Crystal record: VCu2Zn (P4/mmm)

VCu2Zn was derived from VRu2Zn (P4/mmm) by replacing Ru by Cu.

The geometry is from r2SCAN (our DFT code, 500 eV cutoff) under symmetry constraints. Values from PBEsol (our DFT code) follow a separate relaxation.

Computing times, on virtual CPUs of a shared Intel Xeon server
Method | k-points | One run
r2SCAN (our DFT code) | 13×13×6 | 58 s on 1 CPU
PBEsol (our DFT code) | 13×13×6 | 42 s on 1 CPU
SCAN+rVV10 (VASP) | 13×13×6 | not given
SCAN (VASP) | 13×13×6 | not given
HSE06 (our DFT code) | 11×11×5 | 68 s on 4 CPUs
HSE03 (our DFT code) | 11×11×5 | 67 s on 4 CPUs
One run is the wall time to compute the 4-atom cell from scratch, at fixed geometry with those k-points, plus any analysis of its bands, orbitals and charges, which differs between methods.

The cell's proportions changed by 47% as it relaxed. The plasma energy is the unscreened one, from the bands' slopes on the Fermi surface, which was sampled on a fine grid of its own, and not on the k-mesh. It is not the plasmon's energy, which is shifted by transitions between bands. Among metals that have been measured, Drude fits to optical data mostly come within 10% of such values for simple and noble metals. They are up to about 40% lower for transition metals and their compounds, and lower still for strongly correlated ones. The mean over directions is a root mean square. The resistivity is only the part that phonons cause in a perfect, ordered crystal, by the Boltzmann equation with harmonic phonons and no thermal expansion. In tests, half of 74 compounds measured 1.1 to 2 times r2SCAN's value, or 1.2 to 2.1 times PBEsol's, in part from their defects. A quarter measured more, carbides often several times as much, and a few about a third less than was computed. The mean over directions is the inverse of the mean conductivity, and is near a polycrystal's value.

The crystal is tetragonal (P4/mmm). Its primitive cell in fractional coordinates:
a, b, c = 2.572, 2.572, 7.481 Å; α, β, γ = 90°, 90°, 90°
V 0 0 0
Zn 0 0 0.5
Cu 0.5 0.5 0.2539
Cu 0.5 0.5 0.7461

At 0 K, r2SCAN finds no imaginary vibration in a supercell of 200 atoms.

Method | Formation energy (eV/atom) | Volume per atom (Å³) | Resistivity from phonons at 300 K (mean over directions), in μΩ cm | Drude plasma energy (mean over directions), in eV
r2SCAN | 0.008 | 12.37 | 16.2 | 6.37
PBEsol | 0.005 | 12.19 | 15.4 | 6.31

It has no band gap in r2SCAN. It has none in HSE06 or HSE03 either.